Relaxed structures: Ni2PbPtO6

In Ni2PbPtO6, one Pb atom in 4 was replaced by Al or Nb. All runs used one cell of 40 atoms, in which the atoms and the lattice relaxed.

Ni2PbPtO6 (R3), spin-polarized, relaxed in PBEsol:
{"group": "R3", "cell": {"a": 5.233, "c": 13.909}, "sites": [["Ni", "3a", 0, 0, 0.2019], ["Ni", "3a", 0, 0, 0.7173], ["O", "9b", 0.0217, 0.3427, 0.7835], ["O", "9b", 0.0789, 0.7265, 0.275], ["Pb", "3a", 0, 0, 0.9922], ["Pt", "3a", 0, 0, 0.5147]]}

Ni2PbPtO6 (R3), spin-polarized, relaxed in r2SCAN:
{"group": "R3", "cell": {"a": 5.25, "c": 14.017}, "sites": [["Ni", "3a", 0, 0, 0.2837], ["Ni", "3a", 0, 0, 0.795], ["O", "9b", 0.002, 0.3159, 0.886], ["O", "9b", 0.0274, 0.6316, 0.0583], ["Pb", "3a", 0, 0, 0.0012], ["Pt", "3a", 0, 0, 0.4855]]}

Al substituting for Pb in Ni2PbPtO6 (R3), 1 in 4, spin-polarized, relaxed in PBEsol:
{"group": "R3", "cell": {"a": 10.331, "c": 13.787}, "sites": [["Al", "3a", 0, 0, 0.005], ["Ni", "3a", 0, 0, 0.1996], ["Ni", "3a", 0, 0, 0.7163], ["Ni", "9b", 0.0106, 0.5075, 0.7169], ["Ni", "9b", 0.1682, 0.3399, 0.5377], ["O", "9b", 0.0028, 0.8246, 0.4495], ["O", "9b", 0.0042, 0.3443, 0.1177], ["O", "9b", 0.0056, 0.7001, 0.9414], ["O", "9b", 0.0156, 0.1761, 0.9462], ["O", "9b", 0.0294, 0.16, 0.6089], ["O", "9b", 0.1515, 0.1445, 0.1081], ["O", "9b", 0.173, 0.1583, 0.7808], ["O", "9b", 0.1789, 0.0399, 0.2743], ["Pb", "9b", 0.0026, 0.5004, 0.9943], ["Pt", "3a", 0, 0, 0.5144], ["Pt", "9b", 0.006, 0.5043, 0.5148]]}

Al substituting for Pb in Ni2PbPtO6 (R3), 1 in 4, spin-polarized, relaxed in r2SCAN:
{"group": "R3", "cell": {"a": 10.367, "c": 13.877}, "sites": [["Al", "3a", 0, 0, 0.003], ["Ni", "3a", 0, 0, 0.1988], ["Ni", "3a", 0, 0, 0.7168], ["Ni", "9b", 0.0121, 0.5079, 0.717], ["Ni", "9b", 0.1677, 0.3399, 0.5413], ["O", "9b", 0.0014, 0.3426, 0.1148], ["O", "9b", 0.0062, 0.8287, 0.4482], ["O", "9b", 0.0109, 0.6953, 0.9422], ["O", "9b", 0.0177, 0.1742, 0.9446], ["O", "9b", 0.0189, 0.1561, 0.6093], ["O", "9b", 0.1525, 0.1424, 0.1065], ["O", "9b", 0.1701, 0.6794, 0.4461], ["O", "9b", 0.1796, 0.032, 0.2733], ["Pb", "9b", 0.0031, 0.5008, 0.9998], ["Pt", "3a", 0, 0, 0.5151], ["Pt", "9b", 0.0042, 0.5033, 0.5148]]}

Nb substituting for Pb in Ni2PbPtO6 (R3), 1 in 4, spin-polarized, relaxed in PBEsol:
{"group": "R3", "cell": {"a": 10.393, "c": 13.942}, "sites": [["Nb", "3a", 0, 0, 0.0117], ["Ni", "3a", 0, 0, 0.2075], ["Ni", "3a", 0, 0, 0.7148], ["Ni", "9b", 0.0052, 0.5062, 0.717], ["Ni", "9b", 0.1681, 0.8316, 0.5338], ["O", "9b", 0.0034, 0.8259, 0.4496], ["O", "9b", 0.0052, 0.3438, 0.1169], ["O", "9b", 0.006, 0.7039, 0.9408], ["O", "9b", 0.0099, 0.169, 0.9424], ["O", "9b", 0.0319, 0.1594, 0.6075], ["O", "9b", 0.1583, 0.1503, 0.1126], ["O", "9b", 0.1715, 0.1592, 0.78], ["O", "9b", 0.1846, 0.0434, 0.2779], ["Pb", "9b", 0.1666, 0.8324, 0.3256], ["Pt", "3a", 0, 0, 0.5142], ["Pt", "9b", 0.0075, 0.5034, 0.5157]]}

Nb substituting for Pb in Ni2PbPtO6 (R3), 1 in 4, spin-polarized, relaxed in r2SCAN:
{"group": "R3", "cell": {"a": 10.454, "c": 14.015}, "sites": [["Nb", "3a", 0, 0, 0.0096], ["Ni", "3a", 0, 0, 0.2088], ["Ni", "3a", 0, 0, 0.7158], ["Ni", "9b", 0.0026, 0.5037, 0.7172], ["Ni", "9b", 0.1676, 0.8318, 0.537], ["O", "9b", 0.0015, 0.3425, 0.1142], ["O", "9b", 0.0072, 0.8304, 0.448], ["O", "9b", 0.0116, 0.699, 0.9419], ["O", "9b", 0.0135, 0.1695, 0.9414], ["O", "9b", 0.0223, 0.1559, 0.608], ["O", "9b", 0.1563, 0.1477, 0.1103], ["O", "9b", 0.169, 0.6775, 0.4458], ["O", "9b", 0.1835, 0.4819, 0.9432], ["Pb", "9b", 0.1671, 0.8323, 0.3306], ["Pt", "3a", 0, 0, 0.5147], ["Pt", "9b", 0.0046, 0.5023, 0.5152]]}
